Relaxed structures: Nb3W2Mo

One point defect at a time was put into Nb3W2Mo: Mo-on-Nb antisite (next to 4 Mo and 4 W); W vacancy (14-fold site). The perfect cell has 24 atoms. Its lattice was held, and the atoms relaxed.

Nb3W2Mo (P4mm), relaxed in vdW-DF3-opt1 (Quantum ESPRESSO):
{"group": "P4mm", "cell": {"a": 3.204, "c": 9.68}, "sites": [["Mo", "1b", 0.5, 0.5, 0.8348], ["Nb", "1a", 0, 0, 0.6715], ["Nb", "1a", 0, 0, 0.9995], ["Nb", "1b", 0.5, 0.5, 0.4963], ["W", "1a", 0, 0, 0.328], ["W", "1b", 0.5, 0.5, 0.1698]]}

A neutral Mo-on-Nb antisite (next to 4 Mo and 4 W) in Nb3W2Mo (P4mm), 24-atom cell, relaxed in r2SCAN (our DFT code):
{"group": "I4mm", "cell": {"a": 6.431, "c": 19.486}, "sites": [["Mo", "2a", 0, 0, 0.9996], ["Mo", "8c", 0.2484, 0.2484, 0.0816], ["Nb", "2a", 0, 0, 0.1633], ["Nb", "2a", 0, 0, 0.5003], ["Nb", "2a", 0, 0, 0.664], ["Nb", "4b", 0, 0.5, 0.0002], ["Nb", "4b", 0, 0.5, 0.1637], ["Nb", "8c", 0.2499, 0.2499, 0.2524], ["W", "2a", 0, 0, 0.3366], ["W", "2a", 0, 0, 0.8367], ["W", "4b", 0, 0.5, 0.3368], ["W", "8c", 0.2486, 0.2486, 0.9155]]}

A neutral Mo-on-Nb antisite (next to 4 Mo and 4 W) in Nb3W2Mo (P4mm), 24-atom cell, relaxed in PBEsol (our DFT code):
{"group": "I4mm", "cell": {"a": 6.388, "c": 19.313}, "sites": [["Mo", "2a", 0, 0, 0.9997], ["Mo", "8c", 0.2486, 0.2486, 0.0817], ["Nb", "2a", 0, 0, 0.1636], ["Nb", "2a", 0, 0, 0.5003], ["Nb", "2a", 0, 0, 0.6643], ["Nb", "4b", 0, 0.5, 0.0003], ["Nb", "4b", 0, 0.5, 0.1641], ["Nb", "8c", 0.2499, 0.2499, 0.252], ["W", "2a", 0, 0, 0.3361], ["W", "2a", 0, 0, 0.8363], ["W", "4b", 0, 0.5, 0.3363], ["W", "8c", 0.2487, 0.2487, 0.9158]]}

A neutral Mo-on-Nb antisite (next to 4 Mo and 4 W) in Nb3W2Mo (P4mm), 24-atom cell, relaxed in vdW-DF3-opt1 (Quantum ESPRESSO):
{"group": "I4mm", "cell": {"a": 6.407, "c": 19.36}, "sites": [["Mo", "2a", 0, 0, 0.9997], ["Mo", "8c", 0.2486, 0.2486, 0.0818], ["Nb", "2a", 0, 0, 0.1637], ["Nb", "2a", 0, 0, 0.5003], ["Nb", "2a", 0, 0, 0.6644], ["Nb", "4b", 0, 0.5, 0.0003], ["Nb", "4b", 0, 0.5, 0.1642], ["Nb", "8c", 0.2499, 0.2499, 0.252], ["W", "2a", 0, 0, 0.3361], ["W", "2a", 0, 0, 0.8363], ["W", "4b", 0, 0.5, 0.3363], ["W", "8c", 0.2488, 0.2488, 0.9158]]}

A neutral W vacancy (14-fold site) in Nb3W2Mo (P4mm), 24-atom cell, relaxed in r2SCAN (our DFT code):
{"group": "I4mm", "cell": {"a": 6.431, "c": 19.486}, "sites": [["Mo", "2a", 0, 0, 0.3329], ["Mo", "2a", 0, 0, 0.8331], ["Mo", "4b", 0, 0.5, 0.331], ["Nb", "2a", 0, 0, 0.002], ["Nb", "2a", 0, 0, 0.504], ["Nb", "4b", 0, 0.5, 0.0031], ["Nb", "8c", 0.2469, 0.2469, 0.7489], ["Nb", "8c", 0.2491, 0.2491, 0.4139], ["W", "2a", 0, 0, 0.1651], ["W", "4b", 0, 0.5, 0.1641], ["W", "8c", 0.2497, 0.2497, 0.5876]]}

A neutral W vacancy (14-fold site) in Nb3W2Mo (P4mm), 24-atom cell, relaxed in PBEsol (our DFT code):
{"group": "I4mm", "cell": {"a": 6.388, "c": 19.313}, "sites": [["Mo", "2a", 0, 0, 0.3327], ["Mo", "2a", 0, 0, 0.8332], ["Mo", "4b", 0, 0.5, 0.3312], ["Nb", "2a", 0, 0, 0.0022], ["Nb", "2a", 0, 0, 0.5039], ["Nb", "4b", 0, 0.5, 0.0027], ["Nb", "8c", 0.2469, 0.2469, 0.7489], ["Nb", "8c", 0.2491, 0.2491, 0.4142], ["W", "2a", 0, 0, 0.1655], ["W", "4b", 0, 0.5, 0.1644], ["W", "8c", 0.2495, 0.2495, 0.5871]]}

A neutral W vacancy (14-fold site) in Nb3W2Mo (P4mm), 24-atom cell, relaxed in vdW-DF3-opt1 (Quantum ESPRESSO):
{"group": "I4mm", "cell": {"a": 6.407, "c": 19.36}, "sites": [["Mo", "2a", 0, 0, 0.3327], ["Mo", "2a", 0, 0, 0.8329], ["Mo", "4b", 0, 0.5, 0.3313], ["Nb", "2a", 0, 0, 0.0022], ["Nb", "2a", 0, 0, 0.5042], ["Nb", "4b", 0, 0.5, 0.0026], ["Nb", "8c", 0.2469, 0.2469, 0.7489], ["Nb", "8c", 0.2491, 0.2491, 0.4143], ["W", "2a", 0, 0, 0.1655], ["W", "4b", 0, 0.5, 0.1644], ["W", "8c", 0.2497, 0.2497, 0.587]]}
